Relaxed structures: MoReS4

In MoReS4 at 1 GPa, every Re atom was replaced by Ta or W. Each began in the structure of MoReS4, and the atoms and the lattice relaxed at 1 GPa within its symmetry.

MoTaS4 (P-6m2), at 1 GPa, relaxed in PBE+D3(BJ) (GPAW):
{"group": "P-6m2", "cell": {"a": 3.217, "c": 11.852}, "sites": [["Mo", "1b", 0, 0, 0.5], ["S", "2g", 0, 0, 0.1346], ["S", "2i", "2/3", "1/3", 0.3702], ["Ta", "1e", "2/3", "1/3", 0]]}
